Relaxed structures: Ag2CO3

Biaxial strain was applied to Ag2CO3 in the (100) plane. Positive strain is tensile. The atoms and the rest of the lattice relaxed, so that the only stress is the imposed one.

Ag2CO3 (P21/m), +1.5% biaxial strain in the (100) plane, relaxed in PBEsol:
{"group": "P2_1/m", "cell": {"a": 3.101, "b": 9.728, "c": 5.023, "beta": 97.48}, "sites": [["Ag", "4f", 0.2478, 0.5678, 0.2018], ["C", "2e", 0.1782, 0.25, 0.2753], ["O", "2e", 0.0254, 0.75, 0.9688], ["O", "4f", 0.2771, 0.1354, 0.3964]]}

Ag2CO3 (P21/m), +3% biaxial strain in the (100) plane, relaxed in PBEsol:
{"group": "P2_1/m", "cell": {"a": 3.079, "b": 9.872, "c": 5.098, "beta": 99.6}, "sites": [["Ag", "4f", 0.2526, 0.5664, 0.204], ["C", "2e", 0.1797, 0.25, 0.2656], ["O", "2e", 0.0327, 0.75, 0.9786], ["O", "4f", 0.2828, 0.137, 0.3864]]}

Ag2CO3 (P21/m), +4.5% biaxial strain in the (100) plane, relaxed in PBEsol:
{"group": "P2_1/m", "cell": {"a": 3.074, "b": 10.016, "c": 5.179, "beta": 102.22}, "sites": [["Ag", "4f", 0.2649, 0.565, 0.204], ["C", "2e", 0.194, 0.25, 0.2538], ["O", "2e", 0.0361, 0.75, 0.9895], ["O", "4f", 0.3061, 0.1385, 0.3735]]}

Ag2CO3 (P21/m), +4.5% biaxial strain in the (100) plane, other dimensions held, relaxed in PBEsol:
{"group": "P2_1/m", "cell": {"a": 3.142, "b": 10.016, "c": 5.171, "beta": 95.97}, "sites": [["Ag", "4f", 0.2113, 0.5645, 0.2088], ["C", "2e", 0.1553, 0.25, 0.2485], ["O", "2e", 0.0316, 0.75, 0.9909], ["O", "4f", 0.2473, 0.1388, 0.3682]]}
